Crystal record: ZrTiSn2Te8 (P2/m)

ZrTiSn2Te8 was built from ZrTiSn2S8 (P2/m; itself made from SnS2 by substitution) by replacing S by Te.

Method
Structure relaxed by PBE+D3(BJ) in the program GPAW. Also run on that structure: r2SCAN (GPAW).

Computing times, on virtual CPUs of a shared server
Method | k-points | One run
PBE+D3(BJ) (GPAW) | 5×8×3 | 2.9 min on 6 CPUs
r2SCAN (GPAW) | 5×8×3 | 5.9 min on 8 CPUs
One run is the wall time to compute the 12-atom cell from scratch, at fixed geometry with those k-points, plus any analysis of its bands, orbitals and charges, which differs between methods.

The density of states is a broadened average over interpolated bands, and can be 20% or more from the value at the Fermi level itself.

Properties
Formation energy (eV/atom): PBE+D3(BJ) gives −0.414
Volume per atom (Å³): PBE+D3(BJ) gives 29.33
Density of states within 0.4 eV of E_F (states/eV per atom): PBE+D3(BJ) gives 0.55, r2SCAN gives 0.47

It has no band gap in PBE+D3(BJ), and the states at the Fermi level are mainly Te p.

Structure
The crystal is monoclinic (P2/m). Its primitive cell in POSCAR format:
ZrTiSn2Te8
1.0
0 7.2968 0.2354
3.8596 0 0
0 -0.0472 -12.4999
Te Ti Zr Sn
8 1 1 2
Direct
0.3052 0 0.1348
0.154 0.5 0.3583
0.3221 0 0.6416
0.1476 0.5 0.8684
0.8524 0.5 0.1316
0.6779 0 0.3584
0.846 0.5 0.6417
0.6948 0 0.8652
0 0 0
0 0 0.5
0.5 0.5 0
0.5 0.5 0.5